Relaxed structures: WMo7N8

Biaxial strain was applied to WMo7N8 in the (0001) plane. Positive strain is tensile. The atoms and the rest of the lattice relaxed, so that the only stress is the imposed one.

WMo7N8 (P3m1), unstable to distortion according to a learned potential, relaxed in r2SCAN:
{"group": "P3m1", "cell": {"a": 5.738, "c": 5.642}, "sites": [["Mo", "1a", 0, 0, 0.486], ["Mo", "3d", 0.0276, 0.5138, 0.992], ["Mo", "3d", 0.514, 0.0281, 0.4924], ["N", "1b", "1/3", "2/3", 0.7164], ["N", "1c", "2/3", "1/3", 0.2176], ["N", "3d", 0.165, 0.3301, 0.2477], ["N", "3d", 0.3301, 0.1651, 0.7504], ["W", "1a", 0, 0, 0.9865]]}

WMo7N8 (P3m1), unstable to distortion according to a learned potential, relaxed in r2SCAN+SOC:
{"group": "P3m1", "cell": {"a": 5.739, "c": 5.642}, "sites": [["Mo", "1a", 0, 0, 0.4865], ["Mo", "3d", 0.0278, 0.5139, 0.9919], ["Mo", "3d", 0.5141, 0.0282, 0.4923], ["N", "1b", "1/3", "2/3", 0.7162], ["N", "1c", "2/3", "1/3", 0.2174], ["N", "3d", 0.1651, 0.3301, 0.2477], ["N", "3d", 0.3302, 0.1651, 0.7504], ["W", "1a", 0, 0, 0.987]]}

WMo7N8 (P3m1), -0.5% biaxial strain in the (0001) plane, relaxed in r2SCAN:
{"group": "P3m1", "cell": {"a": 5.71, "c": 5.659}, "sites": [["Mo", "1a", 0, 0, 0.4859], ["Mo", "3d", 0.0264, 0.5132, 0.9921], ["Mo", "3d", 0.5135, 0.0269, 0.4924], ["N", "1b", "1/3", "2/3", 0.7169], ["N", "1c", "2/3", "1/3", 0.2179], ["N", "3d", 0.1652, 0.3304, 0.2477], ["N", "3d", 0.3304, 0.1652, 0.7502], ["W", "1a", 0, 0, 0.9864]]}

WMo7N8 (P3m1), -0.5% biaxial strain in the (0001) plane, relaxed in PBEsol:
{"group": "P3m1", "cell": {"a": 5.657, "c": 5.644}, "sites": [["Mo", "1a", 0, 0, 0.4859], ["Mo", "3d", 0.0188, 0.5094, 0.9923], ["Mo", "3d", 0.5099, 0.0197, 0.4924], ["N", "1b", "1/3", "2/3", 0.7223], ["N", "1c", "2/3", "1/3", 0.2234], ["N", "3d", 0.1656, 0.3311, 0.2462], ["N", "3d", 0.3312, 0.1656, 0.7478], ["W", "1a", 0, 0, 0.9864]]}

WMo7N8 (P3m1), +0.5% biaxial strain in the (0001) plane, relaxed in r2SCAN:
{"group": "P3m1", "cell": {"a": 5.767, "c": 5.625}, "sites": [["Mo", "1a", 0, 0, 0.4861], ["Mo", "3d", 0.0288, 0.5144, 0.992], ["Mo", "3d", 0.5146, 0.0292, 0.4924], ["N", "1b", "1/3", "2/3", 0.716], ["N", "1c", "2/3", "1/3", 0.2172], ["N", "3d", 0.1649, 0.3298, 0.2478], ["N", "3d", 0.3298, 0.1649, 0.7506], ["W", "1a", 0, 0, 0.9866]]}

WMo7N8 (P3m1), +0.5% biaxial strain in the (0001) plane, relaxed in PBEsol:
{"group": "P3m1", "cell": {"a": 5.714, "c": 5.61}, "sites": [["Mo", "1a", 0, 0, 0.4858], ["Mo", "3d", 0.0217, 0.5109, 0.9923], ["Mo", "3d", 0.5112, 0.0224, 0.4924], ["N", "1b", "1/3", "2/3", 0.7208], ["N", "1c", "2/3", "1/3", 0.2219], ["N", "3d", 0.1653, 0.3306, 0.2466], ["N", "3d", 0.3307, 0.1653, 0.7484], ["W", "1a", 0, 0, 0.9864]]}

WMo7N8 (P3m1), +1% biaxial strain in the (0001) plane, relaxed in r2SCAN:
{"group": "P3m1", "cell": {"a": 5.796, "c": 5.608}, "sites": [["Mo", "1a", 0, 0, 0.4862], ["Mo", "3d", 0.03, 0.515, 0.9919], ["Mo", "3d", 0.5152, 0.0303, 0.4924], ["N", "1b", "1/3", "2/3", 0.7157], ["N", "1c", "2/3", "1/3", 0.2168], ["N", "3d", 0.1647, 0.3295, 0.2478], ["N", "3d", 0.3295, 0.1647, 0.7508], ["W", "1a", 0, 0, 0.9867]]}

WMo7N8 (P3m1), +1% biaxial strain in the (0001) plane, relaxed in PBEsol:
{"group": "P3m1", "cell": {"a": 5.743, "c": 5.593}, "sites": [["Mo", "1a", 0, 0, 0.4859], ["Mo", "3d", 0.0231, 0.5116, 0.9922], ["Mo", "3d", 0.5119, 0.0237, 0.4924], ["N", "1b", "1/3", "2/3", 0.7202], ["N", "1c", "2/3", "1/3", 0.2212], ["N", "3d", 0.1652, 0.3303, 0.2468], ["N", "3d", 0.3304, 0.1652, 0.7487], ["W", "1a", 0, 0, 0.9864]]}

WMo7N8 (P3m1), +1% biaxial strain in the (0001) plane, relaxed in r2SCAN+SOC:
{"group": "P3m1", "cell": {"a": 5.796, "c": 5.607}, "sites": [["Mo", "1a", 0, 0, 0.4865], ["Mo", "3d", 0.0302, 0.5151, 0.9918], ["Mo", "3d", 0.5152, 0.0304, 0.4924], ["N", "1b", "1/3", "2/3", 0.7155], ["N", "1c", "2/3", "1/3", 0.2167], ["N", "3d", 0.1648, 0.3295, 0.2478], ["N", "3d", 0.3295, 0.1647, 0.7508], ["W", "1a", 0, 0, 0.9871]]}

WMo7N8 (P3m1), +1% biaxial strain in the (0001) plane, other dimensions held, relaxed in r2SCAN:
{"group": "P3m1", "cell": {"a": 5.796, "c": 5.642}, "sites": [["Mo", "1a", 0, 0, 0.4853], ["Mo", "3d", 0.0298, 0.5149, 0.9921], ["Mo", "3d", 0.5151, 0.0301, 0.4926], ["N", "1b", "1/3", "2/3", 0.7163], ["N", "1c", "2/3", "1/3", 0.2175], ["N", "3d", 0.1648, 0.3295, 0.2475], ["N", "3d", 0.3295, 0.1648, 0.7507], ["W", "1a", 0, 0, 0.9859]]}

WMo7N8 (P3m1), +1% biaxial strain in the (0001) plane, other dimensions held, relaxed in PBEsol:
{"group": "P3m1", "cell": {"a": 5.743, "c": 5.627}, "sites": [["Mo", "1a", 0, 0, 0.4851], ["Mo", "3d", 0.0228, 0.5114, 0.9924], ["Mo", "3d", 0.5117, 0.0235, 0.4926], ["N", "1b", "1/3", "2/3", 0.7207], ["N", "1c", "2/3", "1/3", 0.2218], ["N", "3d", 0.1652, 0.3304, 0.2466], ["N", "3d", 0.3305, 0.1652, 0.7486], ["W", "1a", 0, 0, 0.9857]]}
